Relaxed structures: ScPt2In

The outermost plane of In on both faces of a (110) film of ScPt2In was replaced by Mg, Al or Ga. The film has 16 atoms in its cell. They relaxed, at the in-plane lattice that an earlier step gave it.

A (110) film of ScPt2In, about 9 Å thick, relaxed in PBEsol (our DFT code):
16
Lattice="4.6002 0 0 0 6.5057 0 0 0 19.9007" pbc="T T F"
In 2.3 0 6.257
Sc 2.3 3.253 6.561
Pt 0 1.53 6.706
Pt 0 4.976 6.706
Pt 2.3 1.559 8.731
Pt 2.3 4.947 8.731
In 0 3.253 8.814
Sc 0 0 8.889
Sc 2.3 3.253 11.012
In 2.3 0 11.087
Pt 0 1.694 11.169
Pt 0 4.812 11.169
Pt 2.3 1.723 13.195
Pt 2.3 4.783 13.195
Sc 0 0 13.34
In 0 3.253 13.643

A (110) film of ScPt2In, about 9 Å thick, relaxed in r2SCAN (VASP):
16
Lattice="4.6002 0 0 0 6.5057 0 0 0 19.9007" pbc="T T F"
In 2.3 0 6.199
Sc 2.3 3.253 6.502
Pt 0 1.54 6.647
Pt 0 4.966 6.647
Pt 2.3 1.567 8.721
Pt 2.3 4.938 8.721
In 0 3.253 8.795
Sc 0 0 8.859
Sc 2.3 3.253 11.042
In 2.3 0 11.106
Pt 0 1.686 11.18
Pt 0 4.82 11.18
Pt 2.3 1.713 13.253
Pt 2.3 4.793 13.253
Sc 0 0 13.399
In 0 3.253 13.702

A (110) film of ScPt2In, about 9 Å thick, with Mg for the outermost In, relaxed in PBEsol (our DFT code):
16
Lattice="4.6002 0 0 0 6.5057 0 0 0 20.3861" pbc="T T F"
Mg 2.3 0 6.571
Sc 2.3 3.253 6.845
Pt 0 1.488 6.971
Pt 0 5.017 6.971
Pt 2.3 1.53 8.958
In 0 3.253 9.041
Pt 2.3 4.975 8.958
Sc 0 0 9.164
Sc 2.3 3.253 11.222
In 2.3 0 11.345
Pt 0 1.723 11.428
Pt 0 4.783 11.428
Pt 2.3 1.764 13.416
Pt 2.3 4.741 13.416
Sc 0 0 13.541
Mg 0 3.253 13.815

A (110) film of ScPt2In, about 9 Å thick, with Mg for the outermost In, relaxed in r2SCAN (VASP):
16
Lattice="4.6002 0 0 0 6.5057 0 0 0 20.3861" pbc="T T F"
Mg 2.3 0 6.557
Sc 2.3 3.253 6.783
Pt 0 1.493 6.91
Pt 0 5.012 6.91
Pt 2.3 1.544 8.951
In 0 3.253 9.019
Pt 2.3 4.962 8.951
Sc 0 0 9.129
Sc 2.3 3.253 11.257
In 2.3 0 11.367
Pt 0 1.709 11.436
Pt 0 4.796 11.436
Pt 2.3 1.76 13.476
Pt 2.3 4.746 13.476
Sc 0 0 13.603
Mg 0 3.253 13.829

A (110) film of ScPt2In, about 9 Å thick, with Al for the outermost In, relaxed in PBEsol (our DFT code):
16
Lattice="4.6002 0 0 0 6.5057 0 0 0 20.3861" pbc="T T F"
Al 2.3 0 6.83
Sc 2.3 3.253 6.805
Pt 0 1.417 6.955
Pt 0 5.089 6.955
Pt 2.3 1.534 8.944
Pt 2.3 4.972 8.944
In 0 3.253 8.999
Sc 0 0 9.183
Sc 2.3 3.253 11.203
In 2.3 0 11.387
Pt 0 1.719 11.442
Pt 0 4.787 11.442
Pt 2.3 1.836 13.431
Pt 2.3 4.669 13.431
Sc 0 0 13.581
Al 0 3.253 13.556

A (110) film of ScPt2In, about 9 Å thick, with Al for the outermost In, relaxed in r2SCAN (VASP):
16
Lattice="4.6002 0 0 0 6.5057 0 0 0 20.3861" pbc="T T F"
Sc 2.3 3.253 6.737
Al 2.3 0 6.81
Pt 0 1.421 6.898
Pt 0 5.085 6.898
Pt 2.3 1.554 8.926
Pt 2.3 4.952 8.926
In 0 3.253 8.982
Sc 0 0 9.151
Sc 2.3 3.253 11.235
In 2.3 0 11.404
Pt 0 1.699 11.46
Pt 0 4.806 11.46
Pt 2.3 1.832 13.488
Pt 2.3 4.674 13.488
Sc 0 0 13.649
Al 0 3.253 13.576

A (110) film of ScPt2In, about 9 Å thick, with Ga for the outermost In, relaxed in PBEsol (our DFT code):
16
Lattice="4.6002 0 0 0 6.5057 0 0 0 20.3861" pbc="T T F"
Ga 2.3 0 6.768
Sc 2.3 3.253 6.806
Pt 0 1.432 6.953
Pt 0 5.074 6.953
Pt 2.3 1.556 8.962
In 0 3.253 9.006
Pt 2.3 4.95 8.962
Sc 0 0 9.169
Sc 2.3 3.253 11.217
In 2.3 0 11.38
Pt 0 1.697 11.424
Pt 0 4.809 11.424
Pt 2.3 1.821 13.433
Pt 2.3 4.685 13.433
Sc 0 0 13.58
Ga 0 3.253 13.619

A (110) film of ScPt2In, about 9 Å thick, with Ga for the outermost In, relaxed in r2SCAN (VASP):
16
Lattice="4.6002 0 0 0 6.5057 0 0 0 20.3861" pbc="T T F"
Ga 2.3 0 6.73
Sc 2.3 3.253 6.741
Pt 0 1.438 6.896
Pt 0 5.067 6.896
Pt 2.3 1.572 8.947
Pt 2.3 4.933 8.947
In 0 3.253 8.987
Sc 0 0 9.137
Sc 2.3 3.253 11.249
In 2.3 0 11.399
Pt 0 1.68 11.439
Pt 0 4.825 11.439
Pt 2.3 1.814 13.491
Pt 2.3 4.691 13.491
Sc 0 0 13.645
Ga 0 3.253 13.656
